Cubic CuMn4FeS8 from first principles

CuMn4FeS8 was derived from CuCr4FeS8 (F-43m) by replacing Cr by Mn.

Method
Structure relaxed by PBEsol in the program VASP. Relaxed separately: the machine-learned potential MACE-MPA-0.

Computing times, on virtual CPUs of a shared server
Method | k-points | One run
PBEsol (VASP) | 6×6×6 | 2.3 min on 8 CPUs
MACE-MPA-0 | n/a | under 1 s on 1 CPU
One run is the wall time to compute the 14-atom cell from scratch, at fixed geometry with those k-points, plus any analysis of its bands, orbitals and charges, which differs between methods.

The density of states is a broadened average over interpolated bands, and can be 20% or more from the value at the Fermi level itself. The formation energy's elemental references include antiferromagnetic fcc Mn and the S8 molecule. The spins were started antiparallel, and another order may lie lower.

Properties
Property | PBEsol | MACE-MPA-0
Formation energy (eV/atom) | −0.614 | −0.533
Spin moment per atom (μB) | 0.54 | n/a
Volume per atom (Å³) | 15.20 | 16.19
Bulk modulus (GPa) | n/a | 66
Density of states within 0.4 eV of E_F (states/eV per atom) | 0.66 | n/a

It has no band gap in PBEsol.

Stability
At 0 K, MACE-MPA-0 finds no imaginary vibration at the zone centre.

Structure
data_CuMn4FeS8
_symmetry_space_group_name_H-M 'F-43m'
_symmetry_Int_Tables_number 216
_cell_length_a 9.478
_cell_length_b 9.478
_cell_length_c 9.478
_cell_angle_alpha 90
_cell_angle_beta 90
_cell_angle_gamma 90
loop_
_atom_site_label
_atom_site_fract_x
_atom_site_fract_y
_atom_site_fract_z
S1 0.1293 0.1293 0.1293
S2 0.116 0.116 0.616
Mn1 0.1269 0.1269 0.3731
Fe1 0 0 0
Cu1 0.25 0.25 0.75